Relaxed structures: IrGe

The crystal structure of IrGe was changed from Pnma to zinc blende, wurtzite or NiAs type. The composition was held, and the atoms and the lattice relaxed within each structure's symmetry.

IrGe (Pnma), relaxed in LDA (GPAW):
{"group": "Pnma", "cell": {"a": 5.51, "b": 3.54, "c": 6.201}, "sites": [["Ge", "4c", 0.1909, 0.25, 0.4211], ["Ir", "4c", 0.0043, 0.25, 0.7941]]}

IrGe (Pnma), relaxed in vdW-DF2 (VASP):
{"group": "Pnma", "cell": {"a": 5.722, "b": 3.83, "c": 6.573}, "sites": [["Ge", "4c", 0.2142, 0.25, 0.4149], ["Ir", "4c", 0.0104, 0.75, 0.2243]]}

IrGe (Pnma), relaxed in HSE12 (our DFT code):
{"group": "Pnma", "cell": {"a": 5.601, "b": 3.462, "c": 6.31}, "sites": [["Ge", "4c", 0.1901, 0.25, 0.4275], ["Ir", "4c", 0.0021, 0.25, 0.7929]]}

IrGe (F-43m), unstable to distortion according to a learned potential, relaxed in PBEsol (our DFT code):
{"group": "F-43m", "cell": {"a": 5.466}, "sites": [["Ge", "4d", 0.25, 0.25, 0.75], ["Ir", "4a", 0, 0, 0]]}

IrGe (F-43m), unstable to distortion according to a learned potential, relaxed in LDA (GPAW):
{"group": "F-43m", "cell": {"a": 5.421}, "sites": [["Ge", "4d", 0.25, 0.25, 0.75], ["Ir", "4a", 0, 0, 0]]}

IrGe (F-43m), unstable to distortion according to a learned potential, relaxed in vdW-DF2 (VASP):
{"group": "F-43m", "cell": {"a": 5.692}, "sites": [["Ge", "4d", 0.25, 0.25, 0.75], ["Ir", "4a", 0, 0, 0]]}

IrGe (F-43m), unstable to distortion according to a learned potential, relaxed in HSE06 (our DFT code):
{"group": "F-43m", "cell": {"a": 5.472}, "sites": [["Ge", "4d", 0.25, 0.25, 0.75], ["Ir", "4a", 0, 0, 0]]}

IrGe (F-43m), unstable to distortion according to a learned potential, relaxed in HSE12 (our DFT code):
{"group": "F-43m", "cell": {"a": 5.463}, "sites": [["Ge", "4d", 0.25, 0.25, 0.75], ["Ir", "4a", 0, 0, 0]]}

IrGe (P63mc), unstable to distortion according to a learned potential, relaxed in LDA (GPAW):
{"group": "P6_3mc", "cell": {"a": 3.841, "c": 6.27}, "sites": [["Ge", "2b", "1/3", "2/3", 0.376], ["Ir", "2b", "1/3", "2/3", 0]]}

IrGe (P63/mmc), unstable to distortion according to a learned potential, relaxed in LDA (GPAW):
{"group": "P6_3/mmc", "cell": {"a": 3.651, "c": 5.43}, "sites": [["Ge", "2c", "1/3", "2/3", 0.25], ["Ir", "2a", 0, 0, 0]]}
